Relaxed structures: Fe2PtNi

Biaxial strain was applied to Fe2PtNi in the (001) plane. Positive strain is tensile. Indices refer to the conventional cell of the ordered crystal (Pmmm). On the tetragonal axes of the simpler crystal in which Ni and Pt aren't told apart, (001) is of the type {100}. The atoms and the rest of the lattice relaxed, so that the only stress is the imposed one.

Fe2PtNi (Pmmm), +1% biaxial strain in the (001) plane, spin-polarized, relaxed in PBEsol (VASP):
{"group": "Pmmm", "cell": {"a": 2.641, "b": 3.648, "c": 5.12}, "sites": [["Fe", "2q", 0, 0, 0.2352], ["Ni", "1f", 0.5, 0.5, 0], ["Pt", "1h", 0.5, 0.5, 0.5]]}

Fe2PtNi (Pmmm), +2% biaxial strain in the (001) plane, spin-polarized, relaxed in PBEsol (VASP):
{"group": "Pmmm", "cell": {"a": 2.667, "b": 3.685, "c": 5.092}, "sites": [["Fe", "2q", 0, 0, 0.2365], ["Ni", "1f", 0.5, 0.5, 0], ["Pt", "1h", 0.5, 0.5, 0.5]]}

Fe2PtNi (Pmmm), +3% biaxial strain in the (001) plane, spin-polarized, relaxed in PBEsol (VASP):
{"group": "Pmmm", "cell": {"a": 2.694, "b": 3.721, "c": 5.067}, "sites": [["Fe", "2q", 0, 0, 0.2377], ["Ni", "1f", 0.5, 0.5, 0], ["Pt", "1h", 0.5, 0.5, 0.5]]}

Fe2PtNi (Pmmm), +3% biaxial strain in the (001) plane, spin-polarized, relaxed in LDA (Quantum ESPRESSO) (doubtful):
{"group": "Pmmm", "cell": {"a": 2.664, "b": 3.673, "c": 5.014}, "sites": [["Fe", "2q", 0, 0, 0.2364], ["Ni", "1f", 0.5, 0.5, 0], ["Pt", "1h", 0.5, 0.5, 0.5]]}

Fe2PtNi (Pmmm), +3% biaxial strain in the (001) plane, other dimensions held, spin-polarized, relaxed in PBEsol (VASP):
{"group": "Pmmm", "cell": {"a": 2.694, "b": 3.721, "c": 5.151}, "sites": [["Fe", "2q", 0, 0, 0.2369], ["Ni", "1f", 0.5, 0.5, 0], ["Pt", "1h", 0.5, 0.5, 0.5]]}
